Relaxed structures: MnBiO4

Films of MnBiO4 with (010) faces were cut to different thicknesses. Each has the bulk's composition, and bare surfaces. Indices refer to the conventional cell of the ordered crystal (Cmmm). On the tetragonal axes of the simpler crystal in which Mn and Bi aren't told apart, (010) is of the type {110}. The in-plane lattice was held at the bulk's, and all atoms relaxed.

The (010) surface of MnBiO4 (Cmmm), 6.7 Å film, spin-polarized, relaxed in r2SCAN:
12
Lattice="6.6156 0 0 0 3.2651 0 0 0 18.6788" pbc="T T F"
O 0 0 6.497
Mn 0 1.633 7.499
O 1.874 1.633 7.556
O 4.742 1.633 7.556
Bi 3.308 0 7.81
O 0 0 8.798
O 3.308 0 9.881
Bi 0 0 10.869
O 1.434 1.633 11.123
O 5.181 1.633 11.123
Mn 3.308 1.633 11.18
O 3.308 0 12.182

The (010) surface of MnBiO4 (Cmmm), 6.7 Å film, spin-polarized, relaxed in PBEsol:
12
Lattice="6.6841 0 0 0 3.1893 0 0 0 18.6788" pbc="T T F"
O 0 0 6.458
Mn 0 1.595 7.437
O 1.853 1.595 7.519
O 4.831 1.595 7.519
Bi 3.342 0 7.845
O 0 0 8.741
O 3.342 0 9.938
Bi 0 0 10.834
O 1.489 1.595 11.159
Mn 3.342 1.595 11.241
O 5.195 1.595 11.159
O 3.342 0 12.221

The (010) surface of MnBiO4 (Cmmm), 10.1 Å film, spin-polarized, relaxed in r2SCAN:
18
Lattice="6.6156 0 0 0 3.2651 0 0 0 22.0464" pbc="T T F"
O 0 0 6.696
Bi 3.308 0 7.712
Mn 0 1.633 7.715
O 1.841 1.633 7.85
O 4.774 1.633 7.85
O 0 0 8.968
O 3.308 0 9.847
Bi 0 0 11.023
O 1.406 1.633 11.023
Mn 3.308 1.633 11.023
O 5.21 1.633 11.023
O 3.308 0 12.2
O 0 0 13.078
O 1.841 1.633 14.197
O 4.774 1.633 14.197
Bi 3.308 0 14.334
Mn 0 1.633 14.332
O 0 0 15.351

The (010) surface of MnBiO4 (Cmmm), 10.1 Å film, spin-polarized, relaxed in PBEsol:
18
Lattice="6.6841 0 0 0 3.1893 0 0 0 22.0464" pbc="T T F"
O 0 0 6.7
Bi 3.342 0 7.68
Mn 0 1.595 7.71
O 1.819 1.595 7.889
O 4.866 1.595 7.889
O 0 0 8.955
O 3.342 0 9.858
Bi 0 0 11.023
O 1.448 1.595 11.023
Mn 3.342 1.595 11.023
O 5.236 1.595 11.023
O 3.342 0 12.188
O 0 0 13.092
O 1.819 1.595 14.158
O 4.866 1.595 14.158
Mn 0 1.595 14.337
Bi 3.342 0 14.367
O 0 0 15.346

The (010) surface of MnBiO4 (Cmmm), 13.5 Å film, spin-polarized, relaxed in r2SCAN:
24
Lattice="6.6156 0 0 0 3.2651 0 0 0 25.414" pbc="T T F"
O 0 0 6.754
Bi 3.308 0 7.722
Mn 0 1.633 7.777
O 1.841 1.633 7.92
O 4.775 1.633 7.92
O 0 0 9.024
O 3.308 0 9.875
Mn 3.308 1.633 11.017
Bi 0 0 11.082
O 1.403 1.633 11.099
O 5.212 1.633 11.099
O 3.308 0 12.233
O 0 0 13.181
Bi 3.308 0 14.332
O 1.905 1.633 14.315
O 4.711 1.633 14.315
Mn 0 1.633 14.397
O 0 0 15.539
O 3.308 0 16.39
O 1.467 1.633 17.494
O 5.149 1.633 17.494
Mn 3.308 1.633 17.637
Bi 0 0 17.692
O 3.308 0 18.66

The (010) surface of MnBiO4 (Cmmm), 13.5 Å film, spin-polarized, relaxed in PBEsol:
24
Lattice="6.6841 0 0 0 3.1893 0 0 0 25.414" pbc="T T F"
O 0 0 6.712
Bi 3.342 0 7.673
Mn 0 1.595 7.726
O 1.82 1.595 7.905
O 4.864 1.595 7.905
O 0 0 8.971
O 3.342 0 9.85
Mn 3.342 1.595 11.012
Bi 0 0 11.057
O 1.458 1.595 11.102
O 5.226 1.595 11.102
O 3.342 0 12.172
O 0 0 13.242
O 1.884 1.595 14.312
O 4.8 1.595 14.312
Bi 3.342 0 14.357
Mn 0 1.595 14.402
O 0 0 15.564
O 3.342 0 16.443
O 1.522 1.595 17.51
O 5.162 1.595 17.51
Bi 0 0 17.741
Mn 3.342 1.595 17.688
O 3.342 0 18.702
